Relaxed structures: NiPt3

One point defect at a time was put into NiPt3: Ni vacancy; Ni-on-Pt antisite; O interstitial. The perfect cell has 32 atoms. Its lattice was held, and the atoms relaxed.

A neutral Ni vacancy in NiPt3 (Pm-3m), 32-atom cell, spin-polarized, relaxed in PBEsol:
{"group": "Pm-3m", "cell": {"a": 7.651}, "sites": [["Ni", "1b", 0.5, 0.5, 0.5], ["Ni", "3c", 0, 0.5, 0.5], ["Ni", "3d", 0, 0, 0.5], ["Pt", "12i", 0, 0.2477, 0.2477], ["Pt", "12j", 0.249, 0.249, 0.5]]}

A neutral Ni-on-Pt antisite in NiPt3 (Pm-3m), 32-atom cell, spin-polarized, relaxed in PBEsol:
{"group": "P4/mmm", "cell": {"a": 7.651, "c": 7.651}, "sites": [["Ni", "1a", 0, 0, 0], ["Ni", "4j", 0.2481, 0.2481, 0], ["Ni", "4k", 0.2487, 0.2487, 0.5], ["Pt", "1b", 0, 0, 0.5], ["Pt", "1c", 0.5, 0.5, 0], ["Pt", "1d", 0.5, 0.5, 0.5], ["Pt", "2e", 0, 0.5, 0.5], ["Pt", "2f", 0, 0.5, 0], ["Pt", "8s", 0, 0.2469, 0.2451], ["Pt", "8t", 0.2492, 0.5, 0.25]]}

A neutral O interstitial in NiPt3 (Pm-3m), 32-atom cell, spin-polarized, relaxed in PBEsol:
{"group": "P4mm", "cell": {"a": 7.651, "c": 7.651}, "sites": [["Ni", "1a", 0, 0, 0.499], ["Ni", "1a", 0, 0, 0.9927], ["Ni", "1b", 0.5, 0.5, 0.5103], ["Ni", "1b", 0.5, 0.5, 0.9515], ["Ni", "2c", 0, 0.5, 0.4971], ["Ni", "2c", 0, 0.5, 0.9887], ["O", "1b", 0.5, 0.5, 0.1873], ["Pt", "4d", 0.2475, 0.2475, 0.4954], ["Pt", "4d", 0.2524, 0.2524, 0.9951], ["Pt", "4e", 0, 0.2432, 0.2432], ["Pt", "4e", 0, 0.2479, 0.7471], ["Pt", "4f", 0.2291, 0.5, 0.2517], ["Pt", "4f", 0.2439, 0.5, 0.7394]]}
